Relaxed structures: WAl5

In WAl5, one W atom in 6 was replaced by Fe, Cu or Ru. All runs used one cell of 36 atoms, in which the atoms and the lattice relaxed.

Fe substituting for W in WAl5 (P6322), 1 in 6, relaxed in r2SCAN:
{"group": "P321", "cell": {"a": 8.402, "c": 8.798}, "sites": [["Al", "1b", 0, 0, 0.5], ["Al", "2d", "1/3", "2/3", 0.5002], ["Al", "3e", 0, 0.3333, 0], ["Al", "3e", 0, 0.6692, 0], ["Al", "3f", 0, 0.6683, 0.5], ["Al", "6g", 0.1052, 0.2172, 0.7535], ["Al", "6g", 0.1128, 0.5544, 0.7506], ["Al", "6g", 0.2196, 0.4455, 0.2492], ["Fe", "1a", 0, 0, 0], ["W", "2d", "1/3", "2/3", 0.9999], ["W", "3f", 0, 0.3359, 0.5]]}

Fe substituting for W in WAl5 (P6322), 1 in 6, relaxed in PBEsol:
{"group": "P321", "cell": {"a": 8.415, "c": 8.794}, "sites": [["Al", "1a", 0, 0, 0], ["Al", "2d", "1/3", "2/3", 0.0001], ["Al", "3e", 0, 0.3317, 0], ["Al", "3f", 0, 0.3311, 0.5], ["Al", "3f", 0, 0.6663, 0.5], ["Al", "6g", 0.1048, 0.8879, 0.7465], ["Al", "6g", 0.1132, 0.5593, 0.7496], ["Al", "6g", 0.2192, 0.7735, 0.2508], ["Fe", "1b", 0, 0, 0.5], ["W", "2d", "1/3", "2/3", 0.5002], ["W", "3e", 0, 0.6641, 0]]}

Fe substituting for W in WAl5 (P6322), 1 in 6, relaxed in r2SCAN+rVV10:
{"group": "P321", "cell": {"a": 8.389, "c": 8.788}, "sites": [["Al", "1b", 0, 0, 0.5], ["Al", "2d", "1/3", "2/3", 0.5003], ["Al", "3e", 0, 0.3333, 0], ["Al", "3e", 0, 0.6693, 0], ["Al", "3f", 0, 0.6683, 0.5], ["Al", "6g", 0.1052, 0.2172, 0.7535], ["Al", "6g", 0.1128, 0.5544, 0.7506], ["Al", "6g", 0.2197, 0.4455, 0.2493], ["Fe", "1a", 0, 0, 0], ["W", "2d", "1/3", "2/3", 0.9999], ["W", "3f", 0, 0.3358, 0.5]]}

Fe substituting for W in WAl5 (P6322), 1 in 6, relaxed in HSE06:
{"group": "P321", "cell": {"a": 8.421, "c": 8.796}, "sites": [["Al", "1a", 0, 0, 0], ["Al", "2d", "1/3", "2/3", 0.9999], ["Al", "3e", 0, 0.3316, 0], ["Al", "3f", 0, 0.3312, 0.5], ["Al", "3f", 0, 0.667, 0.5], ["Al", "6g", 0.1049, 0.8878, 0.746], ["Al", "6g", 0.1135, 0.5598, 0.7492], ["Al", "6g", 0.2185, 0.7732, 0.2515], ["Fe", "1b", 0, 0, 0.5], ["W", "2d", "1/3", "2/3", 0.5002], ["W", "3e", 0, 0.6638, 0]]}

Fe substituting for W in WAl5 (P6322), 1 in 6, relaxed in HSE12s:
{"group": "P321", "cell": {"a": 8.403, "c": 8.812}, "sites": [["Al", "1a", 0, 0, 0], ["Al", "2d", "1/3", "2/3", 0.0001], ["Al", "3e", 0, 0.3314, 0], ["Al", "3f", 0, 0.3315, 0.5], ["Al", "3f", 0, 0.6677, 0.5], ["Al", "6g", 0.105, 0.8876, 0.7466], ["Al", "6g", 0.1135, 0.5599, 0.7492], ["Al", "6g", 0.2183, 0.7737, 0.2519], ["Fe", "1b", 0, 0, 0.5], ["W", "2d", "1/3", "2/3", 0.5004], ["W", "3e", 0, 0.6644, 0]]}

Cu substituting for W in WAl5 (P6322), 1 in 6, relaxed in r2SCAN:
{"group": "P321", "cell": {"a": 8.408, "c": 8.899}, "sites": [["Al", "1a", 0, 0, 0], ["Al", "2d", "1/3", "2/3", 0.0019], ["Al", "3e", 0, 0.3314, 0], ["Al", "3f", 0, 0.3369, 0.5], ["Al", "3f", 0, 0.6642, 0.5], ["Al", "6g", 0.104, 0.8864, 0.7513], ["Al", "6g", 0.1136, 0.559, 0.7518], ["Al", "6g", 0.2187, 0.7756, 0.2514], ["Cu", "1b", 0, 0, 0.5], ["W", "2d", "1/3", "2/3", 0.5014], ["W", "3e", 0, 0.6623, 0]]}

Cu substituting for W in WAl5 (P6322), 1 in 6, relaxed in PBEsol:
{"group": "P321", "cell": {"a": 8.422, "c": 8.897}, "sites": [["Al", "1b", 0, 0, 0.5], ["Al", "2d", "1/3", "2/3", 0.4978], ["Al", "3e", 0, 0.3357, 0], ["Al", "3e", 0, 0.6625, 0], ["Al", "3f", 0, 0.6687, 0.5], ["Al", "6g", 0.1038, 0.2176, 0.7487], ["Al", "6g", 0.114, 0.554, 0.748], ["Al", "6g", 0.2182, 0.4432, 0.2484], ["Cu", "1a", 0, 0, 0], ["W", "2d", "1/3", "2/3", 0.9985], ["W", "3f", 0, 0.3377, 0.5]]}

Cu substituting for W in WAl5 (P6322), 1 in 6, relaxed in r2SCAN+rVV10:
{"group": "P321", "cell": {"a": 8.395, "c": 8.888}, "sites": [["Al", "1b", 0, 0, 0.5], ["Al", "2d", "1/3", "2/3", 0.4981], ["Al", "3e", 0, 0.3358, 0], ["Al", "3e", 0, 0.6634, 0], ["Al", "3f", 0, 0.6687, 0.5], ["Al", "6g", 0.104, 0.2176, 0.7488], ["Al", "6g", 0.1135, 0.5547, 0.7482], ["Al", "6g", 0.2188, 0.4432, 0.2487], ["Cu", "1a", 0, 0, 0], ["W", "2d", "1/3", "2/3", 0.9986], ["W", "3f", 0, 0.3377, 0.5]]}

Cu substituting for W in WAl5 (P6322), 1 in 6, relaxed in HSE06:
{"group": "P321", "cell": {"a": 8.439, "c": 8.903}, "sites": [["Al", "1b", 0, 0, 0.5], ["Al", "2d", "1/3", "2/3", 0.4974], ["Al", "3e", 0, 0.3354, 0], ["Al", "3e", 0, 0.6604, 0], ["Al", "3f", 0, 0.6686, 0.5], ["Al", "6g", 0.1036, 0.2177, 0.7479], ["Al", "6g", 0.1146, 0.554, 0.7478], ["Al", "6g", 0.2175, 0.4425, 0.2479], ["Cu", "1a", 0, 0, 0], ["W", "2d", "1/3", "2/3", 0.9985], ["W", "3f", 0, 0.3385, 0.5]]}

Cu substituting for W in WAl5 (P6322), 1 in 6, relaxed in HSE12s:
{"group": "P321", "cell": {"a": 8.43, "c": 8.893}, "sites": [["Al", "1b", 0, 0, 0.5], ["Al", "2d", "1/3", "2/3", 0.4973], ["Al", "3e", 0, 0.3358, 0], ["Al", "3e", 0, 0.66, 0], ["Al", "3f", 0, 0.6684, 0.5], ["Al", "6g", 0.1037, 0.2178, 0.7477], ["Al", "6g", 0.1147, 0.554, 0.7477], ["Al", "6g", 0.2175, 0.4424, 0.2479], ["Cu", "1a", 0, 0, 0], ["W", "2d", "1/3", "2/3", 0.9984], ["W", "3f", 0, 0.3384, 0.5]]}

Ru substituting for W in WAl5 (P6322), 1 in 6, relaxed in r2SCAN:
{"group": "P321", "cell": {"a": 8.421, "c": 8.804}, "sites": [["Al", "1a", 0, 0, 0], ["Al", "2d", "1/3", "2/3", 0.9997], ["Al", "3e", 0, 0.3327, 0], ["Al", "3f", 0, 0.3327, 0.5], ["Al", "3f", 0, 0.6649, 0.5], ["Al", "6g", 0.1066, 0.8874, 0.7488], ["Al", "6g", 0.113, 0.5588, 0.7495], ["Al", "6g", 0.2197, 0.7735, 0.2504], ["Ru", "1b", 0, 0, 0.5], ["W", "2d", "1/3", "2/3", 0.5001], ["W", "3e", 0, 0.6642, 0]]}
